Relaxed structures: PdCu3Ga3

Films of PdCu3Ga3 with (0001) faces were cut to different thicknesses. Each has the bulk's composition, and bare surfaces. Indices refer to the conventional cell of the ordered crystal (P63/m). The in-plane lattice was held at the bulk's, and all atoms relaxed.

PdCu3Ga3 (P63/m), relaxed in PBEsol (GPAW):
{"group": "P6_3/m", "cell": {"a": 7.203, "c": 4.182}, "sites": [["Cu", "6h", 0.048, 0.8219, 0.75], ["Ga", "6h", 0.0872, 0.6408, 0.25], ["Pd", "2d", "1/3", "2/3", 0.75]]}

The (0001) surface of PdCu3Ga3 (P63/m), 4.2 Å film, relaxed in r2SCAN (VASP):
14
Lattice="7.2171 0 0 -3.6085 6.2502 0 0 0 15.0858" pbc="T T F"
Ga 3.01 0.416 6.334
Ga 5.352 2.399 6.334
Ga 2.463 3.435 6.334
Cu 0.664 1.415 6.536
Cu -2.715 4.967 6.536
Cu 2.051 6.118 6.536
Pd 0 4.167 6.613
Cu 1.558 0.132 8.55
Cu 6.324 1.283 8.55
Pd 3.609 2.083 8.473
Cu 2.944 4.835 8.55
Ga 1.145 2.815 8.752
Ga -1.743 3.851 8.752
Ga 0.598 5.834 8.752

The (0001) surface of PdCu3Ga3 (P63/m), 4.2 Å film, relaxed in PBEsol (GPAW):
14
Lattice="7.2034 0 0 -3.6017 6.2384 0 0 0 15.0858" pbc="T T F"
Ga 2.998 0.399 6.329
Ga 5.359 2.397 6.329
Ga 2.448 3.442 6.329
Cu 0.651 1.41 6.528
Cu -2.706 4.97 6.528
Cu 2.055 6.097 6.528
Pd 0 4.159 6.651
Pd 3.602 2.079 8.434
Cu 1.546 0.141 8.557
Cu 6.308 1.269 8.557
Cu 2.951 4.829 8.557
Ga 1.154 2.796 8.757
Ga -1.757 3.841 8.757
Ga 0.604 5.839 8.757

The (0001) surface of PdCu3Ga3 (P63/m), 6.3 Å film, relaxed in r2SCAN (VASP):
21
Lattice="7.2171 0 0 -3.6085 6.2502 0 0 0 17.1716" pbc="T T F"
Ga 2.976 0.457 6.33
Ga 5.333 2.349 6.33
Ga 2.516 3.444 6.33
Cu 0.595 1.401 6.509
Cu -2.693 5.034 6.509
Cu 2.097 6.065 6.509
Pd 0 4.167 6.655
Cu 1.511 0.2 8.586
Cu 6.288 1.209 8.586
Pd 3.609 2.083 8.586
Ga 1.124 2.781 8.586
Ga -1.762 3.886 8.586
Cu 3.026 4.841 8.586
Ga 0.638 5.833 8.586
Pd 0 4.167 10.517
Cu 0.595 1.401 10.663
Cu -2.693 5.034 10.663
Cu 2.097 6.065 10.663
Ga 2.976 0.457 10.842
Ga 5.333 2.349 10.842
Ga 2.516 3.444 10.842

The (0001) surface of PdCu3Ga3 (P63/m), 6.3 Å film, relaxed in PBEsol (GPAW):
21
Lattice="7.2034 0 0 -3.6017 6.2384 0 0 0 17.1716" pbc="T T F"
Ga 2.968 0.448 6.323
Ga 5.332 2.347 6.323
Ga 2.505 3.444 6.323
Cu 0.587 1.4 6.506
Cu -2.683 5.03 6.506
Cu 2.096 6.047 6.506
Pd 0 4.159 6.661
Cu 1.508 0.218 8.586
Cu 6.261 1.197 8.586
Pd 3.602 2.079 8.586
Ga 1.111 2.783 8.586
Ga -1.747 3.885 8.586
Cu 3.037 4.824 8.586
Ga 0.636 5.809 8.586
Pd 0 4.159 10.511
Cu 0.587 1.4 10.665
Cu -2.683 5.03 10.665
Cu 2.096 6.047 10.665
Ga 2.968 0.448 10.848
Ga 5.332 2.347 10.848
Ga 2.505 3.444 10.848

The (0001) surface of PdCu3Ga3 (P63/m), 8.3 Å film, relaxed in r2SCAN (VASP):
28
Lattice="7.2171 0 0 -3.6085 6.2502 0 0 0 19.2574" pbc="T T F"
Ga 2.999 0.475 6.323
Ga 5.306 2.36 6.323
Ga 2.52 3.416 6.323
Cu 0.579 1.417 6.506
Cu -2.671 5.04 6.506
Cu 2.092 6.043 6.506
Pd 0 4.167 6.675
Cu 1.483 0.247 8.566
Cu 6.261 1.161 8.566
Pd 3.609 2.083 8.618
Ga 1.061 2.772 8.591
Ga -1.738 3.945 8.591
Cu 3.081 4.842 8.566
Ga 0.677 5.783 8.591
Pd 0 4.167 10.64
Ga 2.932 0.467 10.666
Cu 0.528 1.408 10.692
Ga 5.347 2.305 10.666
Ga 2.547 3.478 10.666
Cu -2.653 5.089 10.692
Cu 2.125 6.003 10.692
Pd 3.609 2.083 12.583
Cu 1.517 0.207 12.752
Cu 6.279 1.21 12.752
Cu 3.03 4.833 12.752
Ga 1.088 2.834 12.935
Ga -1.698 3.891 12.935
Ga 0.61 5.775 12.935

The (0001) surface of PdCu3Ga3 (P63/m), 8.3 Å film, relaxed in PBEsol (GPAW):
28
Lattice="7.2034 0 0 -3.6017 6.2384 0 0 0 19.2574" pbc="T T F"
Ga 2.99 0.459 6.319
Ga 5.311 2.36 6.319
Ga 2.504 3.419 6.319
Cu 0.573 1.416 6.5
Cu -2.662 5.034 6.5
Cu 2.089 6.027 6.5
Pd 0 4.159 6.652
Cu 1.478 0.261 8.565
Cu 6.239 1.149 8.565
Pd 3.602 2.079 8.586
Ga 1.04 2.781 8.594
Ga -1.714 3.947 8.594
Cu 3.089 4.828 8.565
Ga 0.674 5.749 8.594
Ga 2.928 0.489 10.664
Cu 0.513 1.41 10.693
Ga 5.316 2.291 10.664
Ga 2.562 3.458 10.664
Pd 0 4.159 10.671
Cu -2.637 5.089 10.693
Cu 2.124 5.978 10.693
Pd 3.602 2.079 12.606
Cu 1.513 0.212 12.757
Cu 6.264 1.205 12.757
Cu 3.028 4.822 12.757
Ga 1.098 2.819 12.938
Ga -1.709 3.878 12.938
Ga 0.612 5.779 12.938

The (0001) surface of PdCu3Ga3 (P63/m), 10.4 Å film, relaxed in r2SCAN (VASP):
35
Lattice="7.2171 0 0 -3.6085 6.2502 0 0 0 21.3432" pbc="T T F"
Ga 3.013 0.493 6.294
Ga 5.283 2.363 6.294
Ga 2.529 3.394 6.294
Cu 0.574 1.415 6.481
Cu -2.67 5.045 6.481
Cu 2.096 6.04 6.481
Pd 0 4.167 6.665
Cu 1.488 0.247 8.552
Cu 6.259 1.165 8.552
Ga 1.059 2.777 8.574
Ga -1.733 3.944 8.574
Cu 3.079 4.838 8.552
Ga 0.674 5.779 8.574
Pd 3.609 2.083 8.66
Ga 2.894 0.492 10.672
Cu 0.5 1.406 10.672
Ga 5.344 2.261 10.672
Ga 2.588 3.497 10.672
Pd 0 4.167 10.672
Cu -2.641 5.114 10.672
Cu 2.14 5.98 10.672
Pd 3.609 2.083 12.683
Cu 1.488 0.247 12.791
Cu 6.259 1.165 12.791
Ga 1.059 2.777 12.769
Ga -1.733 3.944 12.769
Cu 3.079 4.838 12.791
Ga 0.674 5.779 12.769
Pd 0 4.167 14.679
Cu 0.574 1.415 14.862
Cu -2.67 5.045 14.862
Cu 2.096 6.04 14.862
Ga 3.013 0.493 15.049
Ga 5.283 2.363 15.049
Ga 2.529 3.394 15.049

The (0001) surface of PdCu3Ga3 (P63/m), 10.4 Å film, relaxed in PBEsol (GPAW):
35
Lattice="7.2034 0 0 -3.6017 6.2384 0 0 0 21.3432" pbc="T T F"
Ga 3.001 0.478 6.302
Ga 5.289 2.361 6.302
Ga 2.515 3.4 6.302
Cu 0.565 1.415 6.486
Cu -2.659 5.041 6.486
Cu 2.094 6.02 6.486
Pd 0 4.159 6.655
Cu 1.481 0.263 8.556
Cu 6.235 1.151 8.556
Pd 3.602 2.079 8.635
Ga 1.041 2.783 8.582
Ga -1.712 3.945 8.582
Cu 3.089 4.824 8.556
Ga 0.671 5.749 8.582
Ga 2.89 0.522 10.672
Cu 0.477 1.406 10.672
Ga 5.306 2.242 10.672
Ga 2.609 3.474 10.672
Pd 0 4.159 10.672
Cu -2.623 5.122 10.672
Cu 2.145 5.949 10.672
Pd 3.602 2.079 12.708
Cu 1.481 0.263 12.788
Cu 6.235 1.151 12.788
Ga 1.041 2.783 12.761
Ga -1.712 3.945 12.761
Cu 3.089 4.824 12.788
Ga 0.671 5.749 12.761
Pd 0 4.159 14.688
Cu 0.565 1.415 14.857
Cu -2.659 5.041 14.857
Cu 2.094 6.02 14.857
Ga 3.001 0.478 15.042
Ga 5.289 2.361 15.042
Ga 2.515 3.4 15.042
